Tetragonal Gd7Fe4InGe12 from first principles

The starting structure is that of Dy7Co4InGe12 (P4/m), with Dy replaced by Gd, and Co replaced by Fe.

Method
VASP relaxed the atoms and the lattice in PBE+U, with PBE PAW potentials (Fe_pv, Ge_d, In_d, Gd), a 520 eV cutoff, Gaussian smearing of 0.1 eV, U = 6 eV on Gd f and 3×3×6 k-points along the computed cell's own vectors. The spins are collinear and spin–orbit coupling is left out, so no moment has an orbital part. An atom's moment is the part within a sphere round it, so the atoms' moments needn't add up to the cell's. In a test, such moments on V to Ni lay typically 0.2 to 0.4 μB from measured ordered moments. In a test, a search of spin orders like the one below ended with antiparallel spins for three in four known antiferromagnets, and with parallel ones for seven in eight ferromagnets.

Computing times, on virtual CPUs of a shared server
Method | k-points | Work | Runs | Total CPU time
PBE+U (VASP) | 3×3×6 | 1 cell of 24 atoms, relaxed | 5 | 32 h
A total includes any relaxation, mostly from another method's geometry, and further runs for band edges, spin states, other properties or references, whose cells and meshes can differ.

The PBE+U formation energy is against the pure elements, each relaxed by the same method, and has no fitted corrections. In a test on known compounds, such values lay typically 0.05 eV per atom from measured enthalpies, and over 0.18 in one case of ten. It doesn't show whether the crystal is stable against other compounds.

Results
Net spin moment of the 24-atom cell: PBE+U gives 45.23 μB
Formation energy: PBE+U gives −0.580 eV/atom
Volume: PBE+U gives 19.71 Å³ per atom

In PBE+U the state given has antiparallel spins that don't cancel, and no gap or one of under 0.1 eV. Its spins started with sizes of 3 μB on Fe and 7 μB on Gd. The crystal was first relaxed from a start with the spin of Gd opposed to those of the 3d metals, and two other patterns of signs were then tried at that geometry. The first state is the one given. The nearest other had parallel spins, with a net moment of 54.43 μB for this cell, and lay 7 meV per atom of Fe or Gd above it. So small a difference leaves the true order open. The relaxation kept the symmetry of the atoms and their starting spins. Any distortions of under 0.02 Å were then averaged out.

Structure
The crystal is tetragonal (P4/m). Its 24-atom cell in extended XYZ format, in Å:
24
Lattice="10.5274 0 0 0 10.5274 0 0 0 4.2676" pbc="T T T"
Fe 7.619 1.228 0
Fe 2.908 9.299 0
Fe 9.299 7.619 0
Fe 1.228 2.908 0
Ge 9.34 3.015 0
Ge 2.23 5.099 0
Ge 1.187 7.513 0
Ge 0.731 2.062 2.134
Ge 8.465 0.731 2.134
Ge 2.062 9.796 2.134
Ge 8.298 5.428 0
Ge 9.796 8.465 2.134
Ge 5.428 2.23 0
Ge 3.015 1.187 0
Ge 7.513 9.34 0
Ge 5.099 8.298 0
In 5.264 5.264 0
Gd 3.45 3.395 2.134
Gd 3.395 7.078 2.134
Gd 5.264 0 2.134
Gd 7.078 7.132 2.134
Gd 7.132 3.45 2.134
Gd 0 5.264 2.134
Gd 0 0 0

Spin moments in μB, in the same order of atoms:
PBE+U: −1.30 −1.30 −1.30 −1.30 0.00 −0.03 0.00 0.01 0.01 0.01 −0.03 0.01 −0.03 0.00 0.00 −0.03 −0.02 6.93 6.93 6.93 6.93 6.93 6.93 6.92